Relaxed structures: C4H6N2S2Sn

Hydrostatic pressure was applied to C4H6N2S2Sn. The atoms and the lattice relaxed at each pressure.

C4H6N2S2Sn (Pmmn), relaxed in HSE06+D3 (VASP):
{"group": "Pmmn", "origin": 2, "cell": {"a": 7.816, "b": 9.636, "c": 5.646}, "sites": [["C", "4e", 0.25, 0.0424, 0.9091], ["C", "4f", 0.0067, 0.75, 0.6568], ["H", "4f", 0.0144, 0.75, 0.849], ["H", "8g", 0.0663, 0.6569, 0.5855], ["N", "4e", 0.25, 0.0971, 0.7226], ["S", "4e", 0.25, 0.5342, 0.1594], ["Sn", "2a", 0.25, 0.25, 0.4548]]}

C4H6N2S2Sn (Pmmn), relaxed in rVV10 (our DFT code):
{"group": "Pmmn", "origin": 2, "cell": {"a": 7.698, "b": 9.386, "c": 5.675}, "sites": [["C", "4e", 0.25, 0.0383, 0.9084], ["C", "4f", 0.0188, 0.75, 0.6562], ["H", "4f", 0.0307, 0.75, 0.8483], ["H", "8g", 0.0757, 0.6535, 0.5807], ["N", "4e", 0.25, 0.0914, 0.7186], ["S", "4e", 0.25, 0.5391, 0.1633], ["Sn", "2a", 0.25, 0.25, 0.4406]]}

C4H6N2S2Sn (Pmmn), relaxed in r2SCAN+D3(BJ) (our DFT code):
{"group": "Pmmn", "origin": 2, "cell": {"a": 7.659, "b": 9.468, "c": 5.624}, "sites": [["C", "4e", 0.25, 0.0413, 0.9076], ["C", "4f", 0.0142, 0.75, 0.6601], ["H", "4f", 0.0238, 0.75, 0.8529], ["H", "8g", 0.0737, 0.6552, 0.5873], ["N", "4e", 0.25, 0.0946, 0.7183], ["S", "4e", 0.25, 0.5352, 0.1617], ["Sn", "2a", 0.25, 0.25, 0.4456]]}

C4H6N2S2Sn (Pmmn), relaxed in r2SCAN+rVV10+SOC (our DFT code):
{"group": "Pmmn", "origin": 2, "cell": {"a": 7.63, "b": 9.458, "c": 5.598}, "sites": [["C", "4e", 0.25, 0.0414, 0.9086], ["C", "4f", 0.015, 0.75, 0.6636], ["H", "4f", 0.0239, 0.75, 0.8576], ["H", "8g", 0.075, 0.6549, 0.5909], ["N", "4e", 0.25, 0.095, 0.7185], ["S", "4e", 0.25, 0.5353, 0.164], ["Sn", "2a", 0.25, 0.25, 0.4434]]}

C4H6N2S2Sn (Pmmn), at 1 GPa, relaxed in HSE06+D3 (VASP):
{"group": "Pmmn", "origin": 2, "cell": {"a": 7.56, "b": 9.374, "c": 5.553}, "sites": [["C", "4e", 0.25, 0.0382, 0.9172], ["C", "4f", 0.0139, 0.75, 0.6624], ["H", "4f", 0.0201, 0.75, 0.8579], ["H", "8g", 0.076, 0.6544, 0.591], ["N", "4e", 0.25, 0.0949, 0.7284], ["S", "4e", 0.25, 0.5415, 0.1706], ["Sn", "2a", 0.25, 0.25, 0.4533]]}

C4H6N2S2Sn (Pmmn), at 1 GPa, relaxed in rVV10 (our DFT code):
{"group": "Pmmn", "origin": 2, "cell": {"a": 7.513, "b": 9.208, "c": 5.59}, "sites": [["C", "4e", 0.25, 0.0353, 0.9162], ["C", "4f", 0.0234, 0.75, 0.6623], ["H", "4f", 0.0334, 0.75, 0.8575], ["H", "8g", 0.0824, 0.6516, 0.5872], ["N", "4e", 0.25, 0.0907, 0.7248], ["S", "4e", 0.25, 0.5456, 0.173], ["Sn", "2a", 0.25, 0.25, 0.4403]]}

C4H6N2S2Sn (Pmmn), at 1 GPa, relaxed in r2SCAN+D3(BJ) (our DFT code):
{"group": "Pmmn", "origin": 2, "cell": {"a": 7.468, "b": 9.238, "c": 5.533}, "sites": [["C", "4e", 0.25, 0.0373, 0.9159], ["C", "4f", 0.019, 0.75, 0.6665], ["H", "4f", 0.0266, 0.75, 0.8626], ["H", "8g", 0.0807, 0.6529, 0.594], ["N", "4e", 0.25, 0.0931, 0.7247], ["S", "4e", 0.25, 0.5429, 0.1723], ["Sn", "2a", 0.25, 0.25, 0.4452]]}

C4H6N2S2Sn (Pmmn), at 1 GPa, relaxed in r2SCAN+rVV10+SOC (our DFT code):
{"group": "Pmmn", "origin": 2, "cell": {"a": 7.454, "b": 9.234, "c": 5.516}, "sites": [["C", "4e", 0.25, 0.0376, 0.9164], ["C", "4f", 0.0197, 0.75, 0.6689], ["H", "4f", 0.0272, 0.75, 0.8659], ["H", "8g", 0.0815, 0.6526, 0.5962], ["N", "4e", 0.25, 0.0936, 0.7245], ["S", "4e", 0.25, 0.5426, 0.1739], ["Sn", "2a", 0.25, 0.25, 0.4427]]}

C4H6N2S2Sn (Pmmn), at 2 GPa, relaxed in HSE06+D3 (VASP):
{"group": "Pmmn", "origin": 2, "cell": {"a": 7.425, "b": 9.206, "c": 5.474}, "sites": [["C", "4e", 0.25, 0.0357, 0.9228], ["C", "4f", 0.0174, 0.75, 0.6691], ["H", "4f", 0.0224, 0.75, 0.8674], ["H", "8g", 0.0808, 0.6527, 0.5976], ["N", "4e", 0.25, 0.0941, 0.7321], ["S", "4e", 0.25, 0.5462, 0.1789], ["Sn", "2a", 0.25, 0.25, 0.4502]]}

C4H6N2S2Sn (Pmmn), at 2 GPa, relaxed in rVV10 (our DFT code):
{"group": "Pmmn", "origin": 2, "cell": {"a": 7.371, "b": 9.115, "c": 5.513}, "sites": [["C", "4e", 0.25, 0.0334, 0.9241], ["C", "4f", 0.026, 0.75, 0.6693], ["H", "4f", 0.0327, 0.75, 0.8675], ["H", "8g", 0.0874, 0.6507, 0.5953], ["N", "4e", 0.25, 0.0911, 0.7314], ["S", "4e", 0.25, 0.5502, 0.1822], ["Sn", "2a", 0.25, 0.25, 0.4421]]}

C4H6N2S2Sn (Pmmn), at 2 GPa, relaxed in r2SCAN+D3(BJ) (our DFT code):
{"group": "Pmmn", "origin": 2, "cell": {"a": 7.337, "b": 9.109, "c": 5.464}, "sites": [["C", "4e", 0.25, 0.0353, 0.9221], ["C", "4f", 0.0222, 0.75, 0.672], ["H", "4f", 0.0279, 0.75, 0.8707], ["H", "8g", 0.0855, 0.6515, 0.6001], ["N", "4e", 0.25, 0.0928, 0.7294], ["S", "4e", 0.25, 0.5472, 0.1804], ["Sn", "2a", 0.25, 0.25, 0.4444]]}

C4H6N2S2Sn (Pmmn), at 2 GPa, relaxed in r2SCAN+rVV10+SOC (our DFT code):
{"group": "Pmmn", "origin": 2, "cell": {"a": 7.328, "b": 9.1, "c": 5.453}, "sites": [["C", "4e", 0.25, 0.0354, 0.9226], ["C", "4f", 0.0226, 0.75, 0.6736], ["H", "4f", 0.0282, 0.75, 0.8729], ["H", "8g", 0.086, 0.6513, 0.6014], ["N", "4e", 0.25, 0.0929, 0.7295], ["S", "4e", 0.25, 0.5472, 0.1818], ["Sn", "2a", 0.25, 0.25, 0.443]]}

C4H6N2S2Sn (Pmmn), at 3 GPa, relaxed in HSE06+D3 (VASP):
{"group": "Pmmn", "origin": 2, "cell": {"a": 7.315, "b": 9.086, "c": 5.411}, "sites": [["C", "4e", 0.25, 0.0339, 0.9287], ["C", "4f", 0.0198, 0.75, 0.6746], ["H", "4f", 0.0229, 0.75, 0.8752], ["H", "8g", 0.0846, 0.6514, 0.6036], ["N", "4e", 0.25, 0.0938, 0.7366], ["S", "4e", 0.25, 0.55, 0.1867], ["Sn", "2a", 0.25, 0.25, 0.4496]]}

C4H6N2S2Sn (Pmmn), at 3 GPa, relaxed in rVV10 (our DFT code):
{"group": "Pmmn", "origin": 2, "cell": {"a": 7.285, "b": 9.017, "c": 5.455}, "sites": [["C", "4e", 0.25, 0.032, 0.9294], ["C", "4f", 0.0274, 0.75, 0.6747], ["H", "4f", 0.032, 0.75, 0.875], ["H", "8g", 0.0901, 0.6496, 0.6014], ["N", "4e", 0.25, 0.091, 0.7355], ["S", "4e", 0.25, 0.5536, 0.189], ["Sn", "2a", 0.25, 0.25, 0.4419]]}

C4H6N2S2Sn (Pmmn), at 3 GPa, relaxed in r2SCAN+D3(BJ) (our DFT code):
{"group": "Pmmn", "origin": 2, "cell": {"a": 7.236, "b": 9.014, "c": 5.404}, "sites": [["C", "4e", 0.25, 0.0337, 0.928], ["C", "4f", 0.0241, 0.75, 0.6774], ["H", "4f", 0.0275, 0.75, 0.8783], ["H", "8g", 0.089, 0.6505, 0.6062], ["N", "4e", 0.25, 0.0927, 0.7341], ["S", "4e", 0.25, 0.5507, 0.1879], ["Sn", "2a", 0.25, 0.25, 0.4447]]}

C4H6N2S2Sn (Pmmn), at 3 GPa, relaxed in r2SCAN+rVV10+SOC (our DFT code):
{"group": "Pmmn", "origin": 2, "cell": {"a": 7.229, "b": 9.006, "c": 5.397}, "sites": [["C", "4e", 0.25, 0.0338, 0.9285], ["C", "4f", 0.0244, 0.75, 0.6786], ["H", "4f", 0.0277, 0.75, 0.8801], ["H", "8g", 0.0894, 0.6503, 0.6073], ["N", "4e", 0.25, 0.0929, 0.7342], ["S", "4e", 0.25, 0.5507, 0.189], ["Sn", "2a", 0.25, 0.25, 0.4436]]}

C4H6N2S2Sn (Pmmn), at 4 GPa, relaxed in HSE06+D3 (VASP):
{"group": "Pmmn", "origin": 2, "cell": {"a": 7.234, "b": 8.973, "c": 5.364}, "sites": [["C", "4e", 0.25, 0.0324, 0.9326], ["C", "4f", 0.0217, 0.75, 0.6785], ["H", "4f", 0.024, 0.75, 0.8809], ["H", "8g", 0.0874, 0.6502, 0.6075], ["N", "4e", 0.25, 0.0931, 0.7391], ["S", "4e", 0.25, 0.5529, 0.1922], ["Sn", "2a", 0.25, 0.25, 0.4482]]}

C4H6N2S2Sn (Pmmn), at 4 GPa, relaxed in rVV10 (our DFT code):
{"group": "Pmmn", "origin": 2, "cell": {"a": 7.193, "b": 8.968, "c": 5.394}, "sites": [["C", "4e", 0.25, 0.0306, 0.937], ["C", "4f", 0.0279, 0.75, 0.6818], ["H", "4f", 0.0278, 0.75, 0.8845], ["H", "8g", 0.093, 0.6491, 0.6106], ["N", "4e", 0.25, 0.0913, 0.7422], ["S", "4e", 0.25, 0.5569, 0.1977], ["Sn", "2a", 0.25, 0.25, 0.4455]]}

C4H6N2S2Sn (Pmmn), at 4 GPa, relaxed in r2SCAN+D3(BJ) (our DFT code):
{"group": "Pmmn", "origin": 2, "cell": {"a": 7.144, "b": 8.952, "c": 5.347}, "sites": [["C", "4e", 0.25, 0.0323, 0.9348], ["C", "4f", 0.0251, 0.75, 0.6834], ["H", "4f", 0.025, 0.75, 0.8864], ["H", "8g", 0.092, 0.6499, 0.6137], ["N", "4e", 0.25, 0.0929, 0.74], ["S", "4e", 0.25, 0.5538, 0.1959], ["Sn", "2a", 0.25, 0.25, 0.4469]]}

C4H6N2S2Sn (Pmmn), at 4 GPa, relaxed in r2SCAN+rVV10+SOC (our DFT code):
{"group": "Pmmn", "origin": 2, "cell": {"a": 7.137, "b": 8.954, "c": 5.337}, "sites": [["C", "4e", 0.25, 0.0325, 0.9359], ["C", "4f", 0.0252, 0.75, 0.6851], ["H", "4f", 0.0244, 0.75, 0.8888], ["H", "8g", 0.0924, 0.6497, 0.6156], ["N", "4e", 0.25, 0.0932, 0.7408], ["S", "4e", 0.25, 0.554, 0.1976], ["Sn", "2a", 0.25, 0.25, 0.4466]]}
